Relaxed structures: In2TeS

Sheets with different numbers of (0001) layers were taken from layered In2TeS, stacked as in the bulk. Indices refer to the conventional cell of the ordered crystal (R3m). Each sheet stands free in vacuum, and its atoms and in-plane lattice relaxed.

In2TeS (R3m), relaxed in HSE06+D3 (VASP):
{"group": "R3m", "cell": {"a": 4.108, "c": 25.95}, "sites": [["In", "3a", 0, 0, 0.0493], ["In", "3a", 0, 0, 0.942], ["S", "3a", 0, 0, 0.2361], ["Te", "3a", 0, 0, 0.7726]]}

In2TeS (R3m), relaxed in rVV10 (our DFT code):
{"group": "R3m", "cell": {"a": 4.198, "c": 25.369}, "sites": [["In", "3a", 0, 0, 0.0602], ["In", "3a", 0, 0, 0.9486], ["S", "3a", 0, 0, 0.7681], ["Te", "3a", 0, 0, 0.223]]}

In2TeS (R3m), relaxed in r2SCAN+D3(BJ) (our DFT code):
{"group": "R3m", "cell": {"a": 4.11, "c": 25.526}, "sites": [["In", "3a", 0, 0, 0.0588], ["In", "3a", 0, 0, 0.9499], ["S", "3a", 0, 0, 0.7659], ["Te", "3a", 0, 0, 0.2254]]}

A sheet of In2TeS (R3m), 1 layer, relaxed in HSE06+D3 (VASP):
4
Lattice="4.1031 0 0 -2.0515 3.5533 0 0 0 18.3704" pbc="T T F"
Te 2.052 1.184 6.538
In 0 0 8.02
In 0 0 10.807
S 0 2.369 11.826

A sheet of In2TeS (R3m), 1 layer, relaxed in rVV10 (our DFT code):
4
Lattice="4.1761 0 0 -2.0881 3.6166 0 0 0 18.3704" pbc="T T F"
Te 2.088 1.206 6.484
In 0 0 8
In 0 0 10.83
S 0 2.411 11.877

A sheet of In2TeS (R3m), 1 layer, relaxed in r2SCAN+D3(BJ) (our DFT code):
4
Lattice="4.103 0 0 -2.0515 3.5533 0 0 0 18.3704" pbc="T T F"
Te 2.052 1.184 6.531
In 0 0 8.021
In 0 0 10.804
S 0 2.369 11.835

A sheet of In2TeS (R3m), 2 layers, relaxed in HSE06+D3 (VASP):
8
Lattice="4.1065 0 0 -2.0532 3.5563 0 0 0 26.8265" pbc="T T F"
Te 2.053 1.185 6.442
In 0 0 7.922
In 0 0 10.707
S 0 2.371 11.718
Te 0 0 15.102
In 0 2.371 16.576
In 0 2.371 19.362
S 2.053 1.185 20.378

A sheet of In2TeS (R3m), 2 layers, relaxed in rVV10 (our DFT code):
8
Lattice="4.1861 0 0 -2.093 3.6252 0 0 0 26.8265" pbc="T T F"
Te 2.093 1.208 6.478
In 0 0 7.99
In 0 0 10.821
S 0 2.417 11.862
Te 0 0 14.957
In 0 2.417 16.466
In 0 2.417 19.297
S 2.093 1.208 20.336

A sheet of In2TeS (R3m), 2 layers, relaxed in r2SCAN+D3(BJ) (our DFT code):
8
Lattice="4.1069 0 0 -2.0535 3.5567 0 0 0 26.8265" pbc="T T F"
Te 2.053 1.186 6.504
In 0 0 7.993
In 0 0 10.774
S 0 2.371 11.797
Te 0 0 15.023
In 0 2.371 16.508
In 0 2.371 19.291
S 2.053 1.186 20.318

A sheet of In2TeS (R3m), 3 layers, relaxed in HSE06+D3 (VASP):
12
Lattice="4.1062 0 0 -2.0531 3.5561 0 0 0 35.2825" pbc="T T F"
Te 2.053 1.185 6.327
In 0 0 7.808
In 0 0 10.594
S 0 2.371 11.607
Te 0 0 15.002
In 0 2.371 16.478
In 0 2.371 19.263
S 2.053 1.185 20.274
Te 0 2.371 23.669
In 2.053 1.185 25.145
In 2.053 1.185 27.932
S 0 0 28.949

A sheet of In2TeS (R3m), 3 layers, relaxed in rVV10 (our DFT code):
12
Lattice="4.1935 0 0 -2.0967 3.6317 0 0 0 35.2825" pbc="T T F"
Te 2.097 1.211 6.52
In 0 0 8.028
In 0 0 10.858
S 0 2.421 11.894
Te 0 0 14.954
In 0 2.421 16.457
In 0 2.421 19.285
S 2.097 1.211 20.318
Te 0 2.421 23.382
In 2.097 1.211 24.885
In 2.097 1.211 27.716
S 0 0 28.749

A sheet of In2TeS (R3m), 3 layers, relaxed in r2SCAN+D3(BJ) (our DFT code):
12
Lattice="4.1085 0 0 -2.0542 3.558 0 0 0 35.2825" pbc="T T F"
Te 2.054 1.186 6.481
In 0 0 7.969
In 0 0 10.751
S 0 2.372 11.772
Te 0 0 14.995
In 0 2.372 16.478
In 0 2.372 19.26
S 2.054 1.186 20.28
Te 0 2.372 23.504
In 2.054 1.186 24.988
In 2.054 1.186 27.771
S 0 0 28.798
